MoBO4 (I-4)

MoBO4 was modelled from CrBO4 (I-4) by replacing Cr by Mo.

How was it computed?
VASP relaxed the cell in r2SCAN, with PBE PAW potentials (B, O, Mo_sv), a 520 eV cutoff, Gaussian smearing of 0.1 eV. That geometry also served for the hybrid HSE06 (VASP). A copy was also relaxed with PBEsol (GPAW).

Computing times, on virtual CPUs of a shared Intel Xeon server
Method | k-points | One run
r2SCAN (VASP) | 11×11×11 | not given
PBEsol (GPAW) | 11×11×11 | 5.4 min on 8 CPUs
HSE06 (VASP) | 6×6×6 | not given
One run is the wall time to compute the 6-atom cell from scratch, at fixed geometry with those k-points, plus any analysis of its bands, orbitals and charges, which differs between methods.

Bulk MoBO4 was computed with parallel spins. At its relaxed geometry under PBEsol, one antiparallel start ends within 15 meV per magnetic atom, so the true order is left open.

Where are the atoms?
data_MoBO4
_symmetry_space_group_name_H-M 'I-4'
_symmetry_Int_Tables_number 82
_cell_length_a 4.681
_cell_length_b 4.681
_cell_length_c 7.736
_cell_angle_alpha 90
_cell_angle_beta 90
_cell_angle_gamma 90
loop_
_atom_site_label
_atom_site_fract_x
_atom_site_fract_y
_atom_site_fract_z
B1 0.5 0 0.25
O1 0.3628 0.2206 0.3567
Mo1 0 0 0

What does the calculation predict?
Method | Band gap (eV) | Formation energy (eV/atom) | Spin moment per atom (μB) | Volume per atom (Å³)
r2SCAN | 0.72 | −2.111 | 0.17 | 14.12
HSE06 | 2.11 | n/a | 0.17 | n/a
PBEsol | 0.26 | −1.961 | 0.17 | 14.37

In r2SCAN the valence edge is mainly Mo d and O p; the conduction edge is mainly Mo d and O p. The Bethe-Salpeter method HSE06+BSE in the program VASP has no result, as its attraction between an electron and a hole came out nearly as large as the gap, or larger. PBEsol+DMFT in the program w2dynamics has no result, as its Monte Carlo chains stayed in different states.

What is known of its stability?
At 0 K, the machine-learned potential PET-OMat-S finds no imaginary vibration in a supercell of 48 atoms.